Tetragonal Fe6Cu3PdRu2 from first principles

This crystal was modelled from Fe6Pt3PdNi2 (P4/mmm; itself made from NiFe by substitution) by replacing Pt by Cu, then replacing Ni by Ru.

Our DFT code relaxed the cell in PBEsol, with our DFT code's soft PAW datasets, plane waves to 420 eV, Gaussian smearing of 0.1 eV. That geometry also served for r2SCAN (Quantum ESPRESSO). A copy was also relaxed with the machine-learned potential PET-OMat-S.

Computing times, on virtual CPUs of a shared Intel Xeon server
Method | k-points | One run
PBEsol (our DFT code) | 13×13×2 | 2.1 min on 4 CPUs
r2SCAN (Quantum ESPRESSO) | 13×13×2 | not given
PET-OMat-S | n/a | 1.4 s on 1 CPU
One run is the wall time to compute the 12-atom cell from scratch, at fixed geometry with those k-points, plus any analysis of its bands, orbitals and charges, which differs between methods.

The density of states is a broadened average over interpolated bands, and can be 20% or more from the value at the Fermi level itself. Bulk Fe6Cu3PdRu2 was computed with parallel spins. At its relaxed geometry under PBEsol, the lower of two antiparallel starts ends within 15 meV per magnetic atom, so the true order is left open.

The crystal is tetragonal (P4/mmm). Its primitive cell in extended XYZ format, in Å:
12
Lattice="-2.5787 0 0 0 -2.5787 0 0 0 21.4354" pbc="T T T"
Fe 0 0 16.021
Fe 0 0 19.521
Fe 0 0 1.914
Fe 0 0 5.414
Fe 0 0 8.976
Fe 0 0 12.46
Ru -1.289 -1.289 7.185
Ru -1.289 -1.289 14.251
Pd -1.289 -1.289 0
Cu -1.289 -1.289 17.77
Cu -1.289 -1.289 3.665
Cu -1.289 -1.289 10.718

Property | PBEsol | PET-OMat-S | r2SCAN
Formation energy (eV/atom) | 0.150 | 0.142 | n/a
Spin moment per atom (μB) | 1.10 | n/a | 1.39
Volume per atom (Å³) | 11.88 | 12.48 | n/a
Bulk modulus (GPa) | n/a | 158 | n/a
Density of states within 0.4 eV of E_F (states/eV per atom) | 0.97 | n/a | 0.78

It has no band gap in PBEsol, and the states at the Fermi level are mainly Fe d. The hybrid HSE06 in our DFT code has no result, as its electronic state failed the program's own checks.

At 0 K, PET-OMat-S finds no imaginary vibration at the zone centre. In PBEsol it is unstable against its elements.